Monoclinic Ti3Ni3PtBi4 from first principles

This crystal was derived from Ti3Pt4Bi4 (I-42m) by replacing 75% of the Pt by Ni in an ordered pattern.

HSE06: hybrid DFT (VASP), gave the structure
r2SCAN: meta-GGA DFT (VASP), relaxed for itself
SevenNet-0+D3(BJ): machine-learned potential, relaxed for itself
PBEsol: plane-wave DFT (VASP), relaxed for itself

Computing times, on virtual CPUs of a shared Intel Xeon server
Method | k-points | One run
HSE06 (VASP) | 2×2×2 | 6.9 min on 16 CPUs
PBEsol (VASP) | 5×5×5 | 3.3 min on 4 CPUs
r2SCAN (VASP) | 5×5×5 | 4.7 min on 16 CPUs
SevenNet-0+D3(BJ) | n/a | under 1 s on 1 CPU
One run is the wall time to compute the 11-atom cell from scratch, at fixed geometry with those k-points, plus any analysis of its bands, orbitals and charges, which differs between methods. Semilocal runs correct the energies, forces and stresses of HSE06 (VASP) for a coarse k-mesh, and a single run's time leaves them out.

The properties listed below are for a state with no moment on Ni. Spin-orbit coupling is left out of the properties listed below, though the crystal holds Bi and Pt. The HSE06 k-mesh is coarse, which can put its gap about 0.1 eV off.

The crystal is monoclinic (Cm). Its primitive cell in POSCAR format:
Ti3Ni3PtBi4
1.0
-3.0572 -6.0084 -3.0572
3.009 -5.959 3.009
-3.0217 5.9837 3.0699
Ti Ni Pt Bi
3 3 1 4
Direct
0.9974 0.9983 0
0.251 0.7462 0.498
0.753 0.2483 0.502
0.9021 0.3576 0
0.6375 0.6373 0.5362
0.1012 0.101 0.4638
0.3611 0.8985 0
0.9805 0.4879 0.4765
0.504 0.0114 0.5235
0.2666 0.2879 0
0.7454 0.7255 0

Property | HSE06 | r2SCAN | SevenNet-0+D3(BJ) | PBEsol
Band gap (eV) | 0.50 | 0.38 | n/a | 0.26
Formation energy (eV/atom) | −0.438 | −0.378 | −0.335 | −0.344
Volume per atom (Å³) | 20.10 | 20.44 | 20.00 | 20.04
Bulk modulus (GPa) | n/a | n/a | 110 | n/a
Harmonic-mean electron mass (m_e) | n/a | 0.633 | n/a | n/a
Harmonic-mean hole mass (m_e) | n/a | 0.72 | n/a | n/a

In HSE06 the gap is indirect; the valence edge is mainly Ti d and Bi p; the conduction edge is mainly Ti d and Ni d.

At 0 K, SevenNet-0+D3(BJ) finds no imaginary vibration at the zone centre. Its HSE06 energy of mixing from Ti3Pt4Bi4 and Ti3Ni4Bi4 in the I-42m structure is +9 meV/atom.